Crystal record: PdBrI (R3m)

This crystal was derived from NiBrI (R3m; itself made from NiI2 by substitution) by replacing Ni by Pd.

The geometry is from rev-vdW-DF2 (VASP, 450 eV cutoff) under symmetry constraints.

Computing times, on virtual CPUs of a shared server
Method | k-points | One run
rev-vdW-DF2 (VASP) | 11×11×11 | 88 s on 6 CPUs
One run is the wall time to compute the 6-atom cell from scratch, at fixed geometry with those k-points, plus any analysis of its bands, orbitals and charges, which differs between methods.

The density of states is a broadened average over interpolated bands, and can be 20% or more from the value at the Fermi level itself. The formation energy's elemental references include the Br2 molecule and the I2 molecule.

The crystal is trigonal (R3m). Its 6-atom cell in POSCAR format:
PdBrI
1.0
-3.918 0 0
1.959 -3.3931 0
1.959 1.131 11.8152
Pd Br I
2 2 2
Direct
0.0022 0.0011 0.0033
0.0022 0.5011 0.5033
0.7516 0.8758 0.6274
0.7516 0.3758 0.1274
0.2462 0.6231 0.8693
0.2462 0.1231 0.3693

Formation energy (eV/atom): rev-vdW-DF2 gives −0.406
Volume per atom (Å³): rev-vdW-DF2 gives 26.18
Density of states within 0.4 eV of E_F (states/eV per atom): rev-vdW-DF2 gives 1.19

It has no band gap in rev-vdW-DF2, and the states at the Fermi level are mainly Pd d and I p.